Cubic SrPb3S4 from first principles

SrPb3S4 was modelled from PbS (Fm-3m) by replacing 25% of the Pb by Sr in an ordered pattern.

Structure relaxed by PBEsol in the program VASP. Also run on that structure: the hybrid HSE06 (VASP). Relaxed separately: the machine-learned potential PET-OMAD-S.

Computing times, on virtual CPUs of a shared Intel Xeon server
Method | k-points | One run
PBEsol (VASP) | 5×5×5 | 47 s on 1 CPU
r2SCAN (VASP) | 5×5×5 | 2.3 min on 1 CPU
MVS (VASP) | 5×5×5 | 2.1 min on 1 CPU
PBE0-1/3 (VASP) | 3×3×3 | 4.5 min on 2 CPUs
HSE06 (VASP) | 3×3×3 | 4.7 min on 2 CPUs
PET-OMAD-S | n/a | under 1 s on 1 CPU
One run is the wall time to compute the 8-atom cell from scratch, at fixed geometry with those k-points, plus any analysis of its bands, orbitals and charges, which differs between methods.

Spin-orbit coupling is left out of the properties listed below, though the crystal holds Pb. The formation energy's elemental references include the S8 molecule. The thermal expansion is from quasi-harmonic theory to first order, for the perfect crystal. Against 85 measured crystals, PBEsol's mean coefficient was typically 8% off in insulators and 12% in metals, mostly too low, and one time in ten a quarter off or more. The phonons were computed in supercells, with k-meshes of their own. The learned potential's expansion is only a rough guide: typically 10% off PBEsol's, and at times a third or more.

Cubic, Pm-3m (No. 221), with a = 5.918 Å
S 1b (1/2, 1/2, 1/2), 3d (0, 0, 1/2)
Sr 1a (0, 0, 0)
Pb 3c (0, 1/2, 1/2)

At 0 K, PBEsol finds no imaginary vibration at the zone centre. Its PBEsol energy of mixing from PbS and SrS in the Fm-3m structure is −12 meV/atom.

Method | Band gap (eV) | Formation energy (eV/atom) | Volume per atom (Å³) | Mean linear thermal expansion coefficient at 300 K (10⁻⁶/K)
PBEsol | 0.31 | −0.975 | 25.91 | 20.0
HSE06 | 0.81 | n/a | n/a | n/a
PET-OMAD-S | n/a | −0.979 | 25.96 | 20.7

In PBEsol the gap is direct in this ordered cell; the valence edge is mainly S p and Pb s; the conduction edge is mainly Pb p and S s.